Relaxed structures: Ga5AlAs6

In Ga5AlAs6, one As atom in 12 (site 4 of 4) was replaced by C or O. All runs used one cell of 24 atoms, in which the atoms and the lattice relaxed.

C substituting for As (site 4 of 4) in Ga5AlAs6 (R3), 1 in 12, relaxed in PBEsol (VASP):
24
Lattice="3.3861 5.8649 0 3.3861 -5.8649 0 -3.3861 1.955 -13.0195" pbc="T T T"
Ga 0.949 -2.26 -12.859
Ga 1.482 1.952 -12.859
Ga 0.954 6.173 -12.859
As 0 3.91 -12.259
As 0 0 -12.24
C 3.386 1.955 -12.182
Al 3.386 1.955 -10.197
Ga 0 0 -9.817
Ga 0 3.91 -9.839
As 1.097 -2.024 -9.01
As 1.204 1.962 -9.01
As 1.085 5.927 -9.01
Ga 1.125 -2 -6.575
Ga 4.478 0.025 -6.575
Ga 1.169 1.974 -6.575
As 0 0 -5.77
As 3.386 -1.955 -5.671
As 3.386 1.955 -5.594
Ga 0 0 -3.34
Al 3.386 -1.955 -3.188
Ga 3.386 1.955 -3.128
As 1.104 -1.9 -2.323
As 4.574 -0.006 -2.323
As 1.093 1.906 -2.323

O substituting for As (site 4 of 4) in Ga5AlAs6 (R3), 1 in 12, spin-polarized, relaxed in PBEsol (VASP):
24
Lattice="3.3708 5.9455 0.0316 3.4643 -5.9995 -0.062 -3.376 1.9162 -12.8663" pbc="T T T"
Ga 1.051 -2.303 -12.771
Ga 1.133 5.894 -12.795
Ga 1.42 1.905 -12.722
As 0.143 -0.126 -12.055
As -0.014 3.795 -12.049
O 3.205 2.291 -11.861
Al 3.361 2.02 -10.057
Ga 0.008 -0.042 -9.629
Ga -0.026 3.947 -9.625
As 1.031 6.036 -8.969
As 1.132 -2.083 -8.921
As 1.185 1.964 -8.909
Ga 4.532 -0.052 -6.559
Ga 1.176 -2.108 -6.466
Ga 1.188 1.943 -6.461
As 3.485 -2.077 -5.662
As 0.015 -0.071 -5.748
As 3.429 1.873 -5.546
Ga 0.016 -0.072 -3.317
Al 3.483 -2.088 -3.176
Ga 3.427 1.87 -3.082
As 1.164 -2.026 -2.419
As 4.656 -0.102 -2.317
As 1.099 1.852 -2.308
